Relaxed structures: MgLa2GeO6

In MgLa2GeO6, one Ge atom in 4 was replaced by C or Re. All runs used one cell of 40 atoms, in which the atoms and the lattice relaxed.

MgLa2GeO6 (R-3), relaxed in B3LYP:
{"group": "R-3", "cell": {"a": 5.573, "c": 13.435}, "sites": [["Ge", "3b", 0, 0, 0.5], ["La", "6c", 0, 0, 0.2509], ["Mg", "3a", 0, 0, 0], ["O", "18f", 0.016, 0.4452, 0.2477]]}

C substituting for Ge in MgLa2GeO6 (R-3), 1 in 4, relaxed in HSE06:
40
Lattice="0.0003 -6.3808 -4.5104 -5.5208 3.1865 -4.5045 5.5234 3.1877 -4.5069" pbc="T T T"
La -2.66 -1.576 -11.264
La 0.007 3.089 -11.253
La 2.694 -1.535 -11.232
Mg 0.004 -0.007 -10.274
O 1.17 4.123 -9.08
O 3.018 -3.111 -9.033
O -4.2 -1.072 -9.018
O 1.332 -1.016 -8.998
O -1.531 -0.702 -9.029
La -2.682 1.6 -8.955
O 0.166 1.637 -8.983
La -0.066 -3.144 -8.916
La 2.741 1.518 -8.919
O -2.429 -3.221 -8.789
O 3.961 -0.491 -8.824
O -1.572 3.667 -8.806
Ge -2.786 -1.578 -7.86
Ge 2.756 -1.637 -7.86
Ge 0.042 3.2 -7.862
La -0.012 0.002 -7.115
O -3.009 0.071 -6.952
O 1.493 -2.684 -6.91
O 1.598 2.62 -6.94
O -0.563 -4.705 -6.755
O -3.893 -2.46 -6.663
O 4.114 -2.132 -6.701
O -1.299 -1.96 -6.722
O 2.339 -0.165 -6.714
O 4.363 1.844 -6.745
O -1.006 2.146 -6.663
O -3.778 2.841 -6.746
O -0.168 4.653 -6.742
Mg -0.042 -3.182 -5.664
Mg 2.774 1.541 -5.667
Mg -2.716 1.623 -5.667
O 0.327 -1.244 -4.545
O -1.231 0.331 -4.545
O 0.911 0.894 -4.548
C 0.003 -0.006 -4.448
La 0.01 -0.012 -0.645

C substituting for Ge in MgLa2GeO6 (R-3), 1 in 4, relaxed in PBEsol:
40
Lattice="0.0002 -6.3719 -4.4925 -5.5113 3.1808 -4.485 5.5146 3.1825 -4.4878" pbc="T T T"
La -2.657 -1.579 -11.216
La 2.692 -1.536 -11.184
La 0.009 3.087 -11.207
Mg 0.005 -0.007 -10.23
O 1.169 4.126 -9.052
O 3.024 -3.114 -9.005
O -4.208 -1.079 -8.983
O 1.32 -1.019 -8.966
O -1.529 -0.694 -9.002
O 0.17 1.63 -8.953
La -0.064 -3.143 -8.879
La 2.74 1.52 -8.882
La -2.682 1.597 -8.918
O -2.423 -3.227 -8.762
O 3.957 -0.483 -8.799
O -1.579 3.662 -8.776
Ge -2.781 -1.579 -7.829
Ge 2.752 -1.636 -7.829
Ge 0.04 3.196 -7.83
La -0.012 0.004 -7.08
O 1.494 -2.691 -6.871
O -3.008 0.072 -6.914
O 1.602 2.618 -6.906
O -0.556 -4.704 -6.739
O 4.117 -2.121 -6.667
O -1.284 -1.959 -6.692
O 2.33 -0.159 -6.679
O 4.358 1.847 -6.73
O -3.779 2.831 -6.731
O -0.175 4.648 -6.703
O -3.879 -2.466 -6.62
O -1.008 2.136 -6.626
Mg -0.04 -3.174 -5.633
Mg 2.764 1.538 -5.636
Mg -2.709 1.615 -5.636
O 0.324 -1.256 -4.522
O -1.24 0.337 -4.52
O 0.922 0.898 -4.525
C 0.003 -0.007 -4.424
La 0.009 -0.013 -0.645

C substituting for Ge in MgLa2GeO6 (R-3), 1 in 4, relaxed in r2SCAN:
40
Lattice="0.0004 -6.3848 -4.5117 -5.5246 3.1891 -4.5065 5.5272 3.1901 -4.509" pbc="T T T"
La -2.681 -1.589 -11.268
La 0.006 3.117 -11.263
La 2.713 -1.548 -11.243
Mg 0.006 -0.005 -10.283
O 1.193 4.117 -9.072
O 3.004 -3.123 -9.032
O -4.206 -1.055 -9.014
O 1.332 -1.015 -9.004
O -1.533 -0.7 -9.04
La -2.69 1.597 -8.968
O 0.164 1.64 -8.992
La -0.055 -3.148 -8.929
La 2.744 1.53 -8.932
O -2.439 -3.221 -8.813
O 3.964 -0.499 -8.85
O -1.566 3.68 -8.832
Ge -2.784 -1.582 -7.865
Ge 2.76 -1.636 -7.865
Ge 0.036 3.204 -7.867
La -0.011 0.006 -7.114
O 1.5 -2.665 -6.888
O -2.994 0.057 -6.933
O 1.572 2.61 -6.92
O -0.532 -4.709 -6.757
O 4.349 1.877 -6.75
O -0.172 4.667 -6.76
O -3.896 -2.471 -6.677
O 4.133 -2.134 -6.724
O -1.296 -1.979 -6.731
O 2.359 -0.157 -6.72
O -1.029 2.159 -6.672
O -3.802 2.815 -6.747
Mg -0.039 -3.177 -5.662
Mg 2.768 1.542 -5.665
Mg -2.716 1.619 -5.665
O 0.301 -1.259 -4.536
O -1.229 0.36 -4.537
O 0.937 0.877 -4.541
C 0.004 -0.007 -4.437
La 0.007 -0.01 -0.603

C substituting for Ge in MgLa2GeO6 (R-3), 1 in 4, relaxed in r2SCAN+rVV10:
40
Lattice="0.0004 -6.3619 -4.49 -5.5037 3.1772 -4.4841 5.5068 3.1785 -4.4871" pbc="T T T"
La -2.687 -1.595 -11.214
La 2.718 -1.553 -11.194
La 0.004 3.124 -11.211
Mg 0.007 -0.005 -10.236
O 2.982 -3.12 -8.979
O -4.195 -1.04 -8.959
O 1.324 -1.015 -8.963
O -1.529 -0.689 -9
O 0.17 1.635 -8.954
O 1.203 4.101 -9.013
La -0.044 -3.141 -8.893
La 2.732 1.533 -8.896
La -2.686 1.584 -8.931
O -2.432 -3.202 -8.787
O 3.947 -0.504 -8.823
O -1.552 3.668 -8.803
Ge -2.771 -1.579 -7.827
Ge 2.753 -1.626 -7.827
Ge 0.031 3.192 -7.828
La -0.009 0.007 -7.075
O -2.977 0.042 -6.877
O 1.549 2.595 -6.866
O 1.504 -2.642 -6.834
O -0.504 -4.697 -6.732
O -3.88 -2.479 -6.653
O 4.133 -2.122 -6.703
O -1.284 -1.982 -6.706
O 2.358 -0.147 -6.691
O 4.323 1.896 -6.726
O -3.807 2.783 -6.723
O -0.183 4.656 -6.73
O -1.04 2.15 -6.649
Mg -0.037 -3.165 -5.633
Mg 2.756 1.537 -5.634
Mg -2.707 1.611 -5.635
O 0.287 -1.263 -4.509
O -1.224 0.374 -4.509
O 0.947 0.865 -4.513
C 0.004 -0.008 -4.402
La 0.006 -0.01 -0.57

Re substituting for Ge in MgLa2GeO6 (R-3), 1 in 4, spin-polarized, relaxed in HSE06:
{"group": "R-3", "cell": {"a": 11.097, "c": 13.365}, "sites": [["Ge", "9e", 0, 0.5, 0], ["La", "6c", 0, 0, 0.2473], ["La", "18f", 0.0065, 0.503, 0.2498], ["Mg", "3b", 0, 0, 0.5], ["Mg", "9d", 0, 0.5, 0.5], ["O", "18f", 0.0017, 0.2834, 0.2601], ["O", "18f", 0.0145, 0.7901, 0.247], ["O", "18f", 0.0419, 0.8767, 0.9156], ["O", "18f", 0.0643, 0.1748, 0.4153], ["Re", "3a", 0, 0, 0]]}

Re substituting for Ge in MgLa2GeO6 (R-3), 1 in 4, spin-polarized, relaxed in PBEsol:
{"group": "R-3", "cell": {"a": 11.082, "c": 13.316}, "sites": [["Ge", "9e", 0, 0.5, 0], ["La", "6c", 0, 0, 0.2466], ["La", "18f", 0.0065, 0.503, 0.2501], ["Mg", "3b", 0, 0, 0.5], ["Mg", "9d", 0, 0.5, 0.5], ["O", "18f", 0.0004, 0.283, 0.26], ["O", "18f", 0.014, 0.7902, 0.246], ["O", "18f", 0.0417, 0.8763, 0.9157], ["O", "18f", 0.0643, 0.1743, 0.4156], ["Re", "3a", 0, 0, 0]]}

Re substituting for Ge in MgLa2GeO6 (R-3), 1 in 4, spin-polarized, relaxed in r2SCAN:
{"group": "R-3", "cell": {"a": 11.112, "c": 13.397}, "sites": [["Ge", "9e", 0, 0.5, 0], ["La", "6c", 0, 0, 0.2478], ["La", "18f", 0.0063, 0.503, 0.25], ["Mg", "3b", 0, 0, 0.5], ["Mg", "9d", 0, 0.5, 0.5], ["O", "18f", 0.0016, 0.2819, 0.2598], ["O", "18f", 0.0141, 0.7885, 0.2468], ["O", "18f", 0.0435, 0.8776, 0.9157], ["O", "18f", 0.0655, 0.1743, 0.415], ["Re", "3a", 0, 0, 0]]}

Re substituting for Ge in MgLa2GeO6 (R-3), 1 in 4, spin-polarized, relaxed in r2SCAN+rVV10:
{"group": "R-3", "cell": {"a": 11.077, "c": 13.352}, "sites": [["Ge", "9e", 0, 0.5, 0], ["La", "6c", 0, 0, 0.2477], ["La", "18f", 0.0065, 0.5029, 0.2501], ["Mg", "3b", 0, 0, 0.5], ["Mg", "9d", 0, 0.5, 0.5], ["O", "18f", 0.0011, 0.2808, 0.2598], ["O", "18f", 0.0139, 0.7876, 0.2466], ["O", "18f", 0.044, 0.8778, 0.9157], ["O", "18f", 0.0665, 0.174, 0.4151], ["Re", "3a", 0, 0, 0]]}

Re substituting for Ge in MgLa2GeO6 (R-3), 1 in 4, spin-polarized, relaxed in B3LYP:
{"group": "R-3", "cell": {"a": 11.213, "c": 13.513}, "sites": [["Ge", "9e", 0, 0.5, 0], ["La", "6c", 0, 0, 0.2475], ["La", "18f", 0.0062, 0.503, 0.2498], ["Mg", "3b", 0, 0, 0.5], ["Mg", "9d", 0, 0.5, 0.5], ["O", "18f", 0.002, 0.2844, 0.26], ["O", "18f", 0.0145, 0.7911, 0.2473], ["O", "18f", 0.0418, 0.8765, 0.9155], ["O", "18f", 0.0631, 0.175, 0.4153], ["Re", "3a", 0, 0, 0]]}
